Relaxed structures: PdSe2

In PdSe2, one Pd atom in 8 was replaced by Nb or Ta. All runs used one cell of 24 atoms, in which the atoms and the lattice relaxed.

PdSe2 (Pa-3), relaxed in SG4 (VASP):
{"group": "Pa-3", "cell": {"a": 6.122}, "sites": [["Pd", "4b", 0, 0, 0.5], ["Se", "8c", 0.118, 0.118, 0.118]]}

Nb substituting for Pd in PdSe2 (Pa-3), 1 in 8, relaxed in SG4 (VASP):
{"group": "R-3", "cell": {"a": 8.728, "c": 20.963}, "sites": [["Nb", "3a", 0, 0, 0], ["Pd", "3b", 0, 0, 0.5], ["Pd", "9d", 0, 0.5, 0.5], ["Pd", "9e", 0, 0.5, 0], ["Se", "6c", 0, 0, 0.1903], ["Se", "6c", 0, 0, 0.3071], ["Se", "18f", 0.0004, 0.7507, 0.562], ["Se", "18f", 0.0167, 0.7605, 0.0634]]}

Ta substituting for Pd in PdSe2 (Pa-3), 1 in 8, relaxed in r2SCAN (our DFT code):
{"group": "R-3", "cell": {"a": 8.863, "c": 21.379}, "sites": [["Pd", "3b", 0, 0, 0.5], ["Pd", "9d", 0, 0.5, 0.5], ["Pd", "9e", 0, 0.5, 0], ["Se", "6c", 0, 0, 0.1942], ["Se", "6c", 0, 0, 0.3055], ["Se", "18f", 0.0064, 0.7525, 0.5629], ["Se", "18f", 0.0231, 0.767, 0.063], ["Ta", "3a", 0, 0, 0]]}

Ta substituting for Pd in PdSe2 (Pa-3), 1 in 8, relaxed in PBEsol (our DFT code):
{"group": "R-3", "cell": {"a": 8.754, "c": 21.026}, "sites": [["Pd", "3b", 0, 0, 0.5], ["Pd", "9d", 0, 0.5, 0.5], ["Pd", "9e", 0, 0.5, 0], ["Se", "6c", 0, 0, 0.1909], ["Se", "6c", 0, 0, 0.3071], ["Se", "18f", 0.0003, 0.2499, 0.4382], ["Se", "18f", 0.0164, 0.7617, 0.0631], ["Ta", "3a", 0, 0, 0]]}

Ta substituting for Pd in PdSe2 (Pa-3), 1 in 8, relaxed in SG4 (VASP):
{"group": "R-3", "cell": {"a": 8.731, "c": 20.953}, "sites": [["Pd", "3b", 0, 0, 0.5], ["Pd", "9d", 0, 0.5, 0.5], ["Pd", "9e", 0, 0.5, 0], ["Se", "6c", 0, 0, 0.1902], ["Se", "6c", 0, 0, 0.3072], ["Se", "18f", 0.0011, 0.2503, 0.4383], ["Se", "18f", 0.0163, 0.7611, 0.0632], ["Ta", "3a", 0, 0, 0]]}
